Relaxed structures: AuAgIn

In AuAgIn, one In atom in 16 (site 4 of 4) was replaced by Zn or Pb. All runs used one cell of 48 atoms, in which the atoms and the lattice relaxed.

AuAgIn (P3m1), relaxed in r2SCAN:
{"group": "P3m1", "cell": {"a": 3.188, "c": 26.78}, "sites": [["Ag", "1a", 0, 0, 0.4982], ["Ag", "1a", 0, 0, 0.6707], ["Ag", "1b", "1/3", "2/3", 0.0812], ["Ag", "1c", "2/3", "1/3", 0.9203], ["Au", "1a", 0, 0, 0.0007], ["Au", "1a", 0, 0, 0.3301], ["Au", "1b", "1/3", "2/3", 0.7522], ["Au", "1c", "2/3", "1/3", 0.2484], ["In", "1a", 0, 0, 0.1664], ["In", "1a", 0, 0, 0.8349], ["In", "1b", "1/3", "2/3", 0.4114], ["In", "1c", "2/3", "1/3", 0.5855]]}

AuAgIn (P3m1), relaxed in PBEsol:
{"group": "P3m1", "cell": {"a": 3.135, "c": 26.686}, "sites": [["Ag", "1a", 0, 0, 0.919], ["Ag", "1b", "1/3", "2/3", 0.3298], ["Ag", "1b", "1/3", "2/3", 0.5012], ["Ag", "1c", "2/3", "1/3", 0.0801], ["Au", "1a", 0, 0, 0.2483], ["Au", "1b", "1/3", "2/3", 0.6696], ["Au", "1b", "1/3", "2/3", 0.9995], ["Au", "1c", "2/3", "1/3", 0.7514], ["In", "1a", 0, 0, 0.5874], ["In", "1b", "1/3", "2/3", 0.1649], ["In", "1b", "1/3", "2/3", 0.8343], ["In", "1c", "2/3", "1/3", 0.4144]]}

Zn substituting for In (site 4 of 4) in AuAgIn (P3m1), 1 in 16, relaxed in r2SCAN:
{"group": "P3m1", "cell": {"a": 6.333, "c": 26.857}, "sites": [["Ag", "1a", 0, 0, 0.3296], ["Ag", "1a", 0, 0, 0.5033], ["Ag", "1b", "1/3", "2/3", 0.919], ["Ag", "1c", "2/3", "1/3", 0.0796], ["Ag", "3d", 0.1702, 0.3404, 0.0778], ["Ag", "3d", 0.3154, 0.1577, 0.9155], ["Ag", "3d", 0.5002, 0.0005, 0.329], ["Ag", "3d", 0.5014, 0.0027, 0.5024], ["Au", "1a", 0, 0, 0.6702], ["Au", "1a", 0, 0, 0.9991], ["Au", "1b", "1/3", "2/3", 0.2475], ["Au", "1c", "2/3", "1/3", 0.7509], ["Au", "3d", 0.0131, 0.5066, 0.6726], ["Au", "3d", 0.1571, 0.3143, 0.7554], ["Au", "3d", 0.3298, 0.1649, 0.2473], ["Au", "3d", 0.5061, 0.0121, 0.9968], ["In", "1a", 0, 0, 0.1627], ["In", "1b", "1/3", "2/3", 0.588], ["In", "1c", "2/3", "1/3", 0.4145], ["In", "3d", 0.0002, 0.5001, 0.1645], ["In", "3d", 0.1667, 0.3334, 0.415], ["In", "3d", 0.3363, 0.1681, 0.5905], ["In", "3d", 0.5001, 0.0001, 0.8337], ["Zn", "1a", 0, 0, 0.8338]]}

Zn substituting for In (site 4 of 4) in AuAgIn (P3m1), 1 in 16, relaxed in PBEsol:
{"group": "P3m1", "cell": {"a": 6.21, "c": 26.872}, "sites": [["Ag", "1a", 0, 0, 0.3299], ["Ag", "1a", 0, 0, 0.5022], ["Ag", "1b", "1/3", "2/3", 0.9187], ["Ag", "1c", "2/3", "1/3", 0.0795], ["Ag", "3d", 0.1687, 0.3373, 0.0785], ["Ag", "3d", 0.3189, 0.1594, 0.916], ["Ag", "3d", 0.5001, 0.0002, 0.3297], ["Ag", "3d", 0.5007, 0.0014, 0.5018], ["Au", "1a", 0, 0, 0.6701], ["Au", "1a", 0, 0, 0.9989], ["Au", "1b", "1/3", "2/3", 0.2481], ["Au", "1c", "2/3", "1/3", 0.7516], ["Au", "3d", 0.0086, 0.5043, 0.6719], ["Au", "3d", 0.1592, 0.3184, 0.7549], ["Au", "3d", 0.3318, 0.1659, 0.2479], ["Au", "3d", 0.5038, 0.0075, 0.9974], ["In", "1a", 0, 0, 0.1632], ["In", "1b", "1/3", "2/3", 0.5875], ["In", "1c", "2/3", "1/3", 0.4146], ["In", "3d", 0.0001, 0.5001, 0.1641], ["In", "3d", 0.1667, 0.3334, 0.4149], ["In", "3d", 0.3351, 0.1675, 0.5889], ["In", "3d", 0.5, 0, 0.8345], ["Zn", "1a", 0, 0, 0.8342]]}

Pb substituting for In (site 4 of 4) in AuAgIn (P3m1), 1 in 16, relaxed in r2SCAN:
{"group": "P3m1", "cell": {"a": 6.433, "c": 26.608}, "sites": [["Ag", "1a", 0, 0, 0.3275], ["Ag", "1a", 0, 0, 0.5004], ["Ag", "1b", "1/3", "2/3", 0.9173], ["Ag", "1c", "2/3", "1/3", 0.078], ["Ag", "3d", 0.0043, 0.5022, 0.33], ["Ag", "3d", 0.0078, 0.5039, 0.5016], ["Ag", "3d", 0.1584, 0.3169, 0.0815], ["Ag", "3d", 0.3546, 0.1773, 0.9221], ["Au", "1a", 0, 0, 0.67], ["Au", "1a", 0, 0, 0.9978], ["Au", "1b", "1/3", "2/3", 0.2474], ["Au", "1c", "2/3", "1/3", 0.7532], ["Au", "3d", 0.0199, 0.51, 0.0015], ["Au", "3d", 0.1745, 0.349, 0.7481], ["Au", "3d", 0.3463, 0.1732, 0.2484], ["Au", "3d", 0.5087, 0.0174, 0.668], ["In", "1a", 0, 0, 0.1699], ["In", "1b", "1/3", "2/3", 0.5911], ["In", "1c", "2/3", "1/3", 0.415], ["In", "3d", 0.0003, 0.5001, 0.8331], ["In", "3d", 0.0004, 0.5002, 0.1645], ["In", "3d", 0.1658, 0.3316, 0.414], ["In", "3d", 0.3297, 0.1649, 0.5866], ["Pb", "1a", 0, 0, 0.8341]]}

Pb substituting for In (site 4 of 4) in AuAgIn (P3m1), 1 in 16, relaxed in PBEsol:
{"group": "P3m1", "cell": {"a": 6.311, "c": 26.572}, "sites": [["Ag", "1a", 0, 0, 0.3292], ["Ag", "1a", 0, 0, 0.5001], ["Ag", "1b", "1/3", "2/3", 0.9185], ["Ag", "1c", "2/3", "1/3", 0.0797], ["Ag", "3d", 0.0019, 0.501, 0.3302], ["Ag", "3d", 0.0043, 0.5022, 0.5008], ["Ag", "3d", 0.1619, 0.3238, 0.0815], ["Ag", "3d", 0.35, 0.175, 0.9217], ["Au", "1a", 0, 0, 0.6694], ["Au", "1a", 0, 0, 0.9989], ["Au", "1b", "1/3", "2/3", 0.2482], ["Au", "1c", "2/3", "1/3", 0.7523], ["Au", "3d", 0.012, 0.506, 0.0015], ["Au", "3d", 0.1732, 0.3463, 0.7484], ["Au", "3d", 0.3392, 0.1696, 0.2488], ["Au", "3d", 0.5061, 0.0123, 0.6677], ["In", "1a", 0, 0, 0.1677], ["In", "1b", "1/3", "2/3", 0.5886], ["In", "1c", "2/3", "1/3", 0.4145], ["In", "3d", 0.0001, 0.5, 0.1649], ["In", "3d", 0.0002, 0.5001, 0.8339], ["In", "3d", 0.1664, 0.3327, 0.414], ["In", "3d", 0.3308, 0.1654, 0.5858], ["Pb", "1a", 0, 0, 0.835]]}
